Relaxed structures: Ti2CuAl

Biaxial strain was applied to Ti2CuAl in the (001) plane. Positive strain is tensile. The atoms and the rest of the lattice relaxed, so that the only stress is the imposed one.

Ti2CuAl (P4/mmm), -1% biaxial strain in the (001) plane, relaxed in r2SCAN (VASP):
{"group": "P4/mmm", "cell": {"a": 2.788, "c": 15.383}, "sites": [["Al", "2g", 0, 0, 0.1326], ["Cu", "2g", 0, 0, 0.3816], ["Ti", "1c", 0.5, 0.5, 0], ["Ti", "1d", 0.5, 0.5, 0.5], ["Ti", "2h", 0.5, 0.5, 0.263]]}

Ti2CuAl (P4/mmm), -1% biaxial strain in the (001) plane, relaxed in PBEsol (GPAW):
{"group": "P4/mmm", "cell": {"a": 2.768, "c": 15.324}, "sites": [["Al", "2g", 0, 0, 0.1326], ["Cu", "2g", 0, 0, 0.3815], ["Ti", "1c", 0.5, 0.5, 0], ["Ti", "1d", 0.5, 0.5, 0.5], ["Ti", "2h", 0.5, 0.5, 0.2633]]}

Ti2CuAl (P4/mmm), -0.5% biaxial strain in the (001) plane, relaxed in r2SCAN (VASP):
{"group": "P4/mmm", "cell": {"a": 2.802, "c": 15.29}, "sites": [["Al", "2g", 0, 0, 0.1327], ["Cu", "2g", 0, 0, 0.3818], ["Ti", "1c", 0.5, 0.5, 0], ["Ti", "1d", 0.5, 0.5, 0.5], ["Ti", "2h", 0.5, 0.5, 0.2631]]}

Ti2CuAl (P4/mmm), -0.5% biaxial strain in the (001) plane, relaxed in PBEsol (GPAW):
{"group": "P4/mmm", "cell": {"a": 2.782, "c": 15.227}, "sites": [["Al", "2g", 0, 0, 0.1328], ["Cu", "2g", 0, 0, 0.3817], ["Ti", "1c", 0.5, 0.5, 0], ["Ti", "1d", 0.5, 0.5, 0.5], ["Ti", "2h", 0.5, 0.5, 0.2634]]}

Ti2CuAl (P4/mmm), +0.5% biaxial strain in the (001) plane, relaxed in r2SCAN (VASP):
{"group": "P4/mmm", "cell": {"a": 2.831, "c": 15.104}, "sites": [["Al", "2g", 0, 0, 0.133], ["Cu", "2g", 0, 0, 0.3824], ["Ti", "1c", 0.5, 0.5, 0], ["Ti", "1d", 0.5, 0.5, 0.5], ["Ti", "2h", 0.5, 0.5, 0.2633]]}

Ti2CuAl (P4/mmm), +0.5% biaxial strain in the (001) plane, relaxed in PBEsol (GPAW):
{"group": "P4/mmm", "cell": {"a": 2.81, "c": 15.04}, "sites": [["Al", "2g", 0, 0, 0.133], ["Cu", "2g", 0, 0, 0.3821], ["Ti", "1c", 0.5, 0.5, 0], ["Ti", "1d", 0.5, 0.5, 0.5], ["Ti", "2h", 0.5, 0.5, 0.2637]]}

Ti2CuAl (P4/mmm), +1% biaxial strain in the (001) plane, relaxed in r2SCAN (VASP):
{"group": "P4/mmm", "cell": {"a": 2.845, "c": 15.012}, "sites": [["Al", "2g", 0, 0, 0.1331], ["Cu", "2g", 0, 0, 0.3828], ["Ti", "1c", 0.5, 0.5, 0], ["Ti", "1d", 0.5, 0.5, 0.5], ["Ti", "2h", 0.5, 0.5, 0.2635]]}

Ti2CuAl (P4/mmm), +1% biaxial strain in the (001) plane, relaxed in PBEsol (GPAW):
{"group": "P4/mmm", "cell": {"a": 2.824, "c": 14.949}, "sites": [["Al", "2g", 0, 0, 0.1331], ["Cu", "2g", 0, 0, 0.3823], ["Ti", "1c", 0.5, 0.5, 0], ["Ti", "1d", 0.5, 0.5, 0.5], ["Ti", "2h", 0.5, 0.5, 0.2638]]}

Ti2CuAl (P4/mmm), +1% biaxial strain in the (001) plane, other dimensions held, relaxed in r2SCAN (VASP):
{"group": "P4/mmm", "cell": {"a": 2.845, "c": 15.202}, "sites": [["Al", "2g", 0, 0, 0.1331], ["Cu", "2g", 0, 0, 0.3824], ["Ti", "1c", 0.5, 0.5, 0], ["Ti", "1d", 0.5, 0.5, 0.5], ["Ti", "2h", 0.5, 0.5, 0.2635]]}

Ti2CuAl (P4/mmm), +1% biaxial strain in the (001) plane, other dimensions held, relaxed in PBEsol (GPAW):
{"group": "P4/mmm", "cell": {"a": 2.824, "c": 15.135}, "sites": [["Al", "2g", 0, 0, 0.1332], ["Cu", "2g", 0, 0, 0.3822], ["Ti", "1c", 0.5, 0.5, 0], ["Ti", "1d", 0.5, 0.5, 0.5], ["Ti", "2h", 0.5, 0.5, 0.264]]}
